Relaxed structures: InSb3Se4Te2

In a sheet of InSb3Se4Te2, a fraction x of the Te atoms was replaced by S. Every composition used one cell of 10 atoms with 2 of these sites, and the atoms and the in-plane lattice relaxed.

A sheet of InSb3Se4TeS, relaxed in PBEsol (VASP):
10
Lattice="0 -6.8884 0 4.0107 0 0 0 0 19.836" pbc="T T F"
Se 2.005 -5.787 6.434
Se 0 -2.221 6.638
Sb 0 -4.614 7.908
In 2.005 -1.048 8.077
S 0 -0.059 9.838
Te 2.005 -3.381 9.897
Sb 2.005 -5.849 11.707
Sb 0 -2.251 11.864
Se 0 -4.684 13.225
Se 2.005 -1.104 13.447

A sheet of InSb3Se4S2, relaxed in PBEsol (VASP):
10
Lattice="0 -6.878 0 3.9294 0 0 0 0 19.6138" pbc="T T F"
Se 1.965 -5.754 6.558
Se 0 -2.29 6.601
Sb 0 -4.553 8.029
In 1.965 -1.159 8.084
S 0 -0.154 9.721
S 1.965 -3.308 9.78
Sb 0 -2.26 11.449
Sb 1.965 -5.749 11.556
Se 0 -4.644 13.075
Se 1.965 -1.08 13.078
